Relaxed structures: MoSiC2

Films of MoSiC2 with (11-20) faces were cut to different thicknesses. Each has the bulk's composition, and bare surfaces. Indices refer to the conventional cell of the ordered crystal (P63mc). The in-plane lattice was held at the bulk's, and all atoms relaxed.

The (11-20) surface of MoSiC2 (P63mc), 4.6 Å film, relaxed in PBEsol (GPAW):
24
Lattice="11.1031 0 0 0 5.3559 0 0 0 16.0922" pbc="T T F"
C 5.747 2.41 6.423
C 0.195 2.946 6.423
C 2.756 0.93 6.522
C 8.308 4.426 6.522
Mo 4.669 0.842 6.776
Si 1.918 2.513 6.755
Si 7.47 2.842 6.755
Mo 10.221 4.513 6.776
Si 2.156 0.005 8.046
C 0.275 0.328 8.046
C 8.34 1.754 8.046
Mo 10.433 2.107 8.046
Mo 4.881 3.249 8.046
C 2.789 3.602 8.046
C 5.827 5.027 8.046
Si 7.708 5.351 8.046
Mo 4.669 0.842 9.316
Si 1.918 2.513 9.337
Si 7.47 2.842 9.337
Mo 10.221 4.513 9.316
C 2.756 0.93 9.57
C 8.308 4.426 9.57
C 5.747 2.41 9.669
C 0.195 2.946 9.669

The (11-20) surface of MoSiC2 (P63mc), 6.2 Å film, relaxed in PBEsol (GPAW):
32
Lattice="11.1031 0 0 0 5.3559 0 0 0 17.6384" pbc="T T F"
C 5.721 2.462 6.348
C 0.169 2.894 6.348
C 2.793 1.009 6.572
C 8.345 4.347 6.572
Mo 4.725 0.903 6.733
Si 1.886 2.551 6.74
Si 7.438 2.804 6.74
Mo 10.277 4.453 6.733
Si 2.135 0.044 8.004
C 0.23 0.332 7.975
C 8.269 1.743 8.013
C 2.717 3.612 8.013
C 5.781 5.024 7.975
Si 7.687 5.311 8.004
Mo 10.348 2.138 8.085
Mo 4.796 3.218 8.085
Mo 4.796 0.54 9.554
C 2.717 0.934 9.625
Si 7.687 2.634 9.635
Si 2.135 2.722 9.635
C 8.269 4.421 9.625
Mo 10.348 4.816 9.554
C 5.781 2.346 9.663
C 0.23 3.01 9.663
Si 7.438 0.126 10.898
Mo 10.277 1.775 10.905
Mo 4.725 3.58 10.905
Si 1.886 5.229 10.898
C 8.345 1.669 11.066
C 2.793 3.687 11.066
C 0.169 0.216 11.29
C 5.721 5.14 11.29

The (11-20) surface of MoSiC2 (P63mc), 7.7 Å film, relaxed in PBEsol (GPAW):
40
Lattice="11.1031 0 0 0 5.3559 0 0 0 19.1845" pbc="T T F"
C 5.721 2.575 6.323
C 0.169 2.781 6.323
C 2.806 0.916 6.586
C 8.358 4.44 6.586
Mo 4.737 0.969 6.72
Si 1.886 2.453 6.748
Si 7.438 2.903 6.748
Mo 10.289 4.387 6.72
Si 7.662 0.037 8.023
C 0.18 0.197 8.036
C 8.246 1.817 8.018
Mo 10.359 2.023 7.977
Mo 4.807 3.333 7.977
C 2.695 3.539 8.018
C 5.732 5.159 8.036
Si 2.11 5.319 8.023
C 2.69 0.829 9.592
Mo 4.777 0.832 9.592
Si 2.166 2.641 9.592
C 5.768 2.644 9.592
C 0.217 2.712 9.592
Si 7.718 2.715 9.592
C 8.242 4.527 9.592
Mo 10.328 4.524 9.592
C 0.18 0.197 11.149
C 5.732 5.159 11.149
Si 7.662 0.037 11.161
C 8.246 1.817 11.167
Mo 10.359 2.023 11.207
Mo 4.807 3.333 11.207
C 2.695 3.539 11.167
Si 2.11 5.319 11.161
Si 1.886 2.453 12.436
Si 7.438 2.903 12.436
Mo 4.737 0.969 12.464
Mo 10.289 4.387 12.464
C 2.806 0.916 12.598
C 8.358 4.44 12.598
C 5.721 2.575 12.861
C 0.169 2.781 12.861
